LiZrNiIn (P-43m)

This crystal was built from LiZrNiIn (F-43m) by rearranging the Zr and In atoms into a pattern of space group P-43m.

The geometry is from r2SCAN (our DFT code, 500 eV cutoff) under symmetry constraints. Single-point runs followed with the hybrid HSE06 (our DFT code) and the hybrid HISS+SOC (our DFT code). Values from PBEsol (our DFT code) follow a separate relaxation.

Computing times, on virtual CPUs of a shared AMD EPYC server
Method | k-points | One run
r2SCAN (our DFT code) | 5×5×5 | 43 s on 1 CPU
r2SCAN (VASP) | 5×5×5 | not given
PBEsol (our DFT code) | 5×5×5 | 27 s on 1 CPU
r2SCAN (our DFT code, second run) | 5×5×5 | 37 s on 1 CPU
HSE06 (our DFT code) | 5×5×5 | 77 s on 8 CPUs
HISS+SOC (our DFT code) | 5×5×5 | 5.8 min on 16 CPUs
One run is the wall time to compute the 16-atom cell from scratch, at fixed geometry with those k-points, plus any analysis of its bands, orbitals and charges, which differs between methods.

The properties listed below are for a state with no moment on Ni. HSE06 tends to make a metal's bands too wide and its moments too large, so a GGA is often nearer to measurement. HISS+SOC tends to make a metal's bands too wide and its moments too large, so a GGA is often nearer to measurement. HISS is a doubly range-separated hybrid on PBE, with exact exchange only at middle range. The density of states is a broadened average over interpolated bands, and can be 20% or more from the value at the Fermi level itself.

Property | Method and value
Formation energy (eV/atom) | r2SCAN gives −0.274, PBEsol gives −0.263
Volume per atom (Å³) | r2SCAN gives 16.67, PBEsol gives 16.28
Bulk modulus (GPa) | PBEsol gives 92
Density of states within 0.4 eV of E_F (states/eV per atom) | r2SCAN gives 0.40, HSE06 gives 0.24, PBEsol gives 0.52, HISS+SOC gives 0.20
Shear modulus (GPa) | PBEsol gives 46
Debye temperature from elasticity (K) | PBEsol gives 338

It has no band gap in r2SCAN. It has none in HSE06 or HISS+SOC either.

At 0 K, PBEsol finds no imaginary vibration at the zone centre. In r2SCAN another ordering, of space group F-43m, lies 189 meV/atom lower.

The crystal is cubic, P-43m (No. 215), with a = 6.436 Å. Its sites are Li 4e (0.235, 0.235, 0.235); Ni 4e (0.270, 0.270, 0.730); Zr 3c (0, 1/2, 1/2), 1b (1/2, 1/2, 1/2); In 1a (0, 0, 0), 3d (0, 0, 1/2).